Tetragonal Zn5S3Te2 from first principles

Zn5S3Te2 was derived from Cd5S3Te2 (I-4m2; itself made from CdS by substitution) by replacing Cd by Zn.

Method
We optimised the atoms and lattice with plane-wave PBE in VASP, keeping the symmetry. We then ran r2SCAN (VASP) on the result. For comparison we relaxed it with the machine-learned potential PET-OMat-S.

Computing times, on virtual CPUs of a shared server
Method | k-points | One run
PBE (VASP) | 6×6×6 | 5.9 min on 1 CPU
r2SCAN (VASP) | 6×6×6 | 8.9 min on 4 CPUs
PET-OMat-S | n/a | under 1 s on 1 CPU
One run is the wall time to compute the 10-atom cell from scratch, at fixed geometry with those k-points, plus any analysis of its bands, orbitals and charges, which differs between methods.

Spin-orbit coupling is left out of the properties listed below, though the crystal holds Te. The formation energy's elemental references include the S8 molecule.

Structure
The crystal is tetragonal (I-4m2). Its primitive cell in extended XYZ format, in Å:
10
Lattice="0 -4.079 0 -4.079 0 0 2.0395 -2.0395 -14.2126" pbc="T T T"
S 0 -2.039 -4.574
S -2.039 -4.079 -7.106
S 0 -2.039 -9.639
Zn 0 0 0
Zn -2.039 -2.039 -3.294
Zn 0 -4.079 -5.843
Zn -2.039 -2.039 -8.37
Zn 0 -4.079 -10.918
Te -2.039 -4.079 -12.57
Te -2.039 -4.079 -1.643

Properties
Property | Method and value
Band gap (eV) | PBE gives 0.98, r2SCAN gives 1.47
Formation energy (eV/atom) | PBE gives −0.617, PET-OMat-S gives −0.633
Volume per atom (Å³) | PBE gives 23.65, PET-OMat-S gives 23.68
Bulk modulus (GPa) | PET-OMat-S gives 56
Harmonic-mean electron mass (m_e) | PBE gives 0.116
Shear modulus (GPa) | PET-OMat-S gives 27
Debye temperature from elasticity (K) | PET-OMat-S gives 276
Highest TO phonon at Γ (cm⁻¹) | PET-OMat-S gives 291

In PBE the gap is direct; the valence edge is mainly Te p; the conduction edge is mainly Zn s and S s.

Stability
At 0 K, local-orbital PBEsol+D3(BJ) in the program SIESTA finds no imaginary vibration at the zone centre.